Relaxed structures: SrIrRhO6

The Rh and Ir atoms of SrIrRhO6 were arranged in different patterns on the sites that they share. All patterns used one cell of 18 atoms with 4 of these sites, and the atoms and the lattice relaxed.

SrIrRhO6 (P-31c), spin-polarized, relaxed in PBEsol (Quantum ESPRESSO):
{"group": "P-31c", "cell": {"a": 5.239, "c": 10.348}, "sites": [["Ir", "2d", "1/3", "2/3", 0.75], ["O", "12i", 0.0047, 0.3813, 0.8517], ["Rh", "2c", "1/3", "2/3", 0.25], ["Sr", "2b", 0, 0, 0]]}
